Relaxed structures: Ti2TaAl3

Films of Ti2TaAl3 with (110) faces were cut to different thicknesses. Each has the bulk's composition, and bare surfaces. Indices refer to the conventional cell of the ordered crystal (Pmmm). On the tetragonal axes of the simpler crystal in which Ti and Ta aren't told apart, (110) is of the type {101}. The in-plane lattice was held at the bulk's, and all atoms relaxed.

The (110) surface of Ti2TaAl3 (Pmmm), 4.6 Å film, relaxed in PBEsol (Quantum ESPRESSO):
12
Lattice="8.3919 0 0 0 4.9317 0 0 0 15.31" pbc="T T F"
Al 0 3.324 6.443
Al 2.789 3.343 6.364
Al 5.603 3.343 6.364
Ti 1.421 0.905 6.589
Ti 6.971 0.905 6.589
Ta 4.196 0.932 6.671
Ta 4.196 4.133 8.639
Ti 1.421 4.16 8.721
Ti 6.971 4.16 8.721
Al 0 1.74 8.867
Al 2.789 1.722 8.946
Al 5.603 1.722 8.946

The (110) surface of Ti2TaAl3 (Pmmm), 6.9 Å film, relaxed in PBEsol (Quantum ESPRESSO):
18
Lattice="8.3919 0 0 0 4.9317 0 0 0 17.62" pbc="T T F"
Al 2.81 3.289 6.369
Al 5.582 3.289 6.369
Al 0 3.262 6.458
Ti 1.451 0.811 6.622
Ta 4.196 0.835 6.592
Ti 6.941 0.811 6.622
Al 0 1.733 8.81
Al 2.81 1.733 8.81
Al 5.582 1.733 8.81
Ti 1.415 4.198 8.81
Ta 4.196 4.198 8.81
Ti 6.976 4.198 8.81
Ta 4.196 2.63 11.028
Ti 1.451 2.655 10.998
Ti 6.941 2.655 10.998
Al 0 0.203 11.162
Al 2.81 0.176 11.251
Al 5.582 0.176 11.251

The (110) surface of Ti2TaAl3 (Pmmm), 9.2 Å film, relaxed in PBEsol (Quantum ESPRESSO):
24
Lattice="8.3919 0 0 0 4.9317 0 0 0 19.93" pbc="T T F"
Al 2.808 3.307 6.346
Al 5.584 3.307 6.346
Al 0 3.277 6.457
Ti 1.441 0.823 6.583
Ti 6.951 0.823 6.583
Ta 4.196 0.868 6.613
Al 0 1.725 8.8
Al 2.792 1.723 8.82
Al 5.6 1.723 8.82
Ti 1.413 4.187 8.828
Ta 4.196 4.165 8.786
Ti 6.979 4.187 8.828
Al 0 0.141 11.13
Al 2.792 0.143 11.11
Al 5.6 0.143 11.11
Ti 1.413 2.61 11.102
Ta 4.196 2.632 11.144
Ti 6.979 2.61 11.102
Ti 1.441 1.043 13.347
Ta 4.196 0.998 13.317
Ti 6.951 1.043 13.347
Al 0 3.52 13.473
Al 2.808 3.49 13.584
Al 5.584 3.49 13.584
